Cubic Ti4Ni4Si3Ge from first principles

Ti4Ni4Si3Ge was built from TiNiSi (F-43m; itself made from TiPtGe by substitution) by replacing 25% of the Si by Ge in an ordered pattern.

Method
The geometry is from PBEsol (VASP, 500 eV cutoff) under symmetry constraints. Single-point runs followed with G0W0@PBE (VASP) and r2SCAN+rVV10 (VASP). Values from the machine-learned potential MACE-MPA-0+D3(BJ) follow a separate relaxation.

Computing times, on virtual CPUs of a shared server
Method | k-points | One run
PBEsol (VASP) | 5×5×5 | 2.4 min on 1 CPU
r2SCAN+rVV10 (VASP) | 5×5×5 | 7.3 min on 2 CPUs
PBE0 (VASP) | 3×3×3 | 8.7 min on 4 CPUs
G0W0@PBE (VASP) | 2×2×2 | 12 min on 8 CPUs
MACE-MPA-0+D3(BJ) | n/a | under 1 s on 1 CPU
One run is the wall time to compute the 12-atom cell from scratch, at fixed geometry with those k-points, plus any analysis of its bands, orbitals and charges, which differs between methods.

The G0W0@PBE gap is rough, as its k-mesh is coarse. The properties listed below are for a state with no moment on Ni. In PBEsol, the valence edge lies off the points of symmetry and was only roughly located, which at times puts the hole mass 10% or more off.

Properties
Property | Method and value
Band gap (eV) | PBEsol gives 0.73, G0W0@PBE gives 1.06, r2SCAN+rVV10 gives 0.84
Formation energy (eV/atom) | PBEsol gives −0.800, MACE-MPA-0+D3(BJ) gives −0.724
Volume per atom (Å³) | PBEsol gives 14.13, MACE-MPA-0+D3(BJ) gives 14.07
Bulk modulus (GPa) | PBEsol gives 167, MACE-MPA-0+D3(BJ) gives 157
Harmonic-mean electron mass (m_e) | PBEsol gives 0.846
Harmonic-mean hole mass (m_e) | PBEsol gives 1.09
Shear modulus (GPa) | PBEsol gives 98, MACE-MPA-0+D3(BJ) gives 75

In PBEsol the gap is nearly direct in this ordered cell; the valence edge is mainly Ti d; the conduction edge is mainly Ni d and Ti d. The hybrid PBE0 in the program VASP disagrees on the band gap, giving 1.68 eV.

Stability
At 0 K, PBEsol finds no imaginary vibration at the zone centre.

Structure
The crystal is cubic, P-43m (No. 215), with a = 5.535 Å. Its sites are Ge 1b (1/2, 1/2, 1/2); Si 3d (0, 0, 1/2); Ti 1a (0, 0, 0), 3c (0, 1/2, 1/2); Ni 4e (0.247, 0.247, 0.753).